Relaxed structures: SnSi3C2Ge2

Biaxial strain was applied to SnSi3C2Ge2 in the (0001) plane. Positive strain is tensile. Indices refer to the conventional cell of the ordered crystal (P3m1). The atoms and the rest of the lattice relaxed, so that the only stress is the imposed one.

SnSi3C2Ge2 (P3m1), relaxed in LDA (GPAW):
{"group": "P3m1", "cell": {"a": 3.567, "c": 23.925}, "sites": [["C", "1b", "1/3", "2/3", 0.7345], ["C", "1c", "2/3", "1/3", 0.0767], ["C", "1c", "2/3", "1/3", 0.3355], ["C", "1c", "2/3", "1/3", 0.8352], ["Ge", "1b", "1/3", "2/3", 0.2152], ["Ge", "1b", "1/3", "2/3", 0.4746], ["Ge", "1b", "1/3", "2/3", 0.955], ["Ge", "1c", "2/3", "1/3", 0.6134], ["Si", "1b", "1/3", "2/3", 0.6555], ["Si", "1b", "1/3", "2/3", 0.8555], ["Si", "1c", "2/3", "1/3", 0.2566], ["Si", "1c", "2/3", "1/3", 0.5151], ["Si", "1c", "2/3", "1/3", 0.7564], ["Si", "1c", "2/3", "1/3", 0.9978], ["Sn", "1b", "1/3", "2/3", 0.1069], ["Sn", "1b", "1/3", "2/3", 0.366]]}

SnSi3C2Ge2 (P3m1), -2% biaxial strain in the (0001) plane, relaxed in LDA (GPAW):
{"group": "P3m1", "cell": {"a": 3.496, "c": 24.134}, "sites": [["C", "1b", "1/3", "2/3", 0.7347], ["C", "1c", "2/3", "1/3", 0.076], ["C", "1c", "2/3", "1/3", 0.3349], ["C", "1c", "2/3", "1/3", 0.835], ["Ge", "1b", "1/3", "2/3", 0.2141], ["Ge", "1b", "1/3", "2/3", 0.474], ["Ge", "1b", "1/3", "2/3", 0.9542], ["Ge", "1c", "2/3", "1/3", 0.613], ["Si", "1b", "1/3", "2/3", 0.6563], ["Si", "1b", "1/3", "2/3", 0.8558], ["Si", "1c", "2/3", "1/3", 0.2573], ["Si", "1c", "2/3", "1/3", 0.5161], ["Si", "1c", "2/3", "1/3", 0.7567], ["Si", "1c", "2/3", "1/3", 0.9982], ["Sn", "1b", "1/3", "2/3", 0.1071], ["Sn", "1b", "1/3", "2/3", 0.3665]]}

SnSi3C2Ge2 (P3m1), -1% biaxial strain in the (0001) plane, relaxed in LDA (GPAW):
{"group": "P3m1", "cell": {"a": 3.531, "c": 24.023}, "sites": [["C", "1b", "1/3", "2/3", 0.7346], ["C", "1c", "2/3", "1/3", 0.0764], ["C", "1c", "2/3", "1/3", 0.3352], ["C", "1c", "2/3", "1/3", 0.8351], ["Ge", "1b", "1/3", "2/3", 0.2147], ["Ge", "1b", "1/3", "2/3", 0.4742], ["Ge", "1b", "1/3", "2/3", 0.9547], ["Ge", "1c", "2/3", "1/3", 0.6131], ["Si", "1b", "1/3", "2/3", 0.6559], ["Si", "1b", "1/3", "2/3", 0.8557], ["Si", "1c", "2/3", "1/3", 0.2569], ["Si", "1c", "2/3", "1/3", 0.5156], ["Si", "1c", "2/3", "1/3", 0.7566], ["Si", "1c", "2/3", "1/3", 0.9981], ["Sn", "1b", "1/3", "2/3", 0.1071], ["Sn", "1b", "1/3", "2/3", 0.3661]]}

SnSi3C2Ge2 (P3m1), +1% biaxial strain in the (0001) plane, relaxed in LDA (GPAW):
{"group": "P3m1", "cell": {"a": 3.603, "c": 23.842}, "sites": [["C", "1b", "1/3", "2/3", 0.7344], ["C", "1c", "2/3", "1/3", 0.0768], ["C", "1c", "2/3", "1/3", 0.3357], ["C", "1c", "2/3", "1/3", 0.8353], ["Ge", "1b", "1/3", "2/3", 0.2156], ["Ge", "1b", "1/3", "2/3", 0.475], ["Ge", "1b", "1/3", "2/3", 0.9554], ["Ge", "1c", "2/3", "1/3", 0.6136], ["Si", "1b", "1/3", "2/3", 0.6552], ["Si", "1b", "1/3", "2/3", 0.8554], ["Si", "1c", "2/3", "1/3", 0.2564], ["Si", "1c", "2/3", "1/3", 0.5148], ["Si", "1c", "2/3", "1/3", 0.7563], ["Si", "1c", "2/3", "1/3", 0.9976], ["Sn", "1b", "1/3", "2/3", 0.1068], ["Sn", "1b", "1/3", "2/3", 0.3659]]}

SnSi3C2Ge2 (P3m1), +2% biaxial strain in the (0001) plane, relaxed in LDA (GPAW):
{"group": "P3m1", "cell": {"a": 3.638, "c": 23.767}, "sites": [["C", "1b", "1/3", "2/3", 0.7343], ["C", "1c", "2/3", "1/3", 0.077], ["C", "1c", "2/3", "1/3", 0.3358], ["C", "1c", "2/3", "1/3", 0.8354], ["Ge", "1b", "1/3", "2/3", 0.2159], ["Ge", "1b", "1/3", "2/3", 0.4753], ["Ge", "1b", "1/3", "2/3", 0.9558], ["Ge", "1c", "2/3", "1/3", 0.6137], ["Si", "1b", "1/3", "2/3", 0.6547], ["Si", "1b", "1/3", "2/3", 0.8554], ["Si", "1c", "2/3", "1/3", 0.2562], ["Si", "1c", "2/3", "1/3", 0.5144], ["Si", "1c", "2/3", "1/3", 0.7562], ["Si", "1c", "2/3", "1/3", 0.9973], ["Sn", "1b", "1/3", "2/3", 0.1066], ["Sn", "1b", "1/3", "2/3", 0.3658]]}

SnSi3C2Ge2 (P3m1), +2% biaxial strain in the (0001) plane, other dimensions held, relaxed in LDA (GPAW):
{"group": "P3m1", "cell": {"a": 3.638, "c": 23.925}, "sites": [["C", "1b", "1/3", "2/3", 0.7341], ["C", "1c", "2/3", "1/3", 0.0768], ["C", "1c", "2/3", "1/3", 0.3356], ["C", "1c", "2/3", "1/3", 0.8353], ["Ge", "1b", "1/3", "2/3", 0.2159], ["Ge", "1b", "1/3", "2/3", 0.4753], ["Ge", "1b", "1/3", "2/3", 0.9558], ["Ge", "1c", "2/3", "1/3", 0.6137], ["Si", "1b", "1/3", "2/3", 0.6549], ["Si", "1b", "1/3", "2/3", 0.8556], ["Si", "1c", "2/3", "1/3", 0.2563], ["Si", "1c", "2/3", "1/3", 0.5146], ["Si", "1c", "2/3", "1/3", 0.7563], ["Si", "1c", "2/3", "1/3", 0.9974], ["Sn", "1b", "1/3", "2/3", 0.1066], ["Sn", "1b", "1/3", "2/3", 0.3658]]}
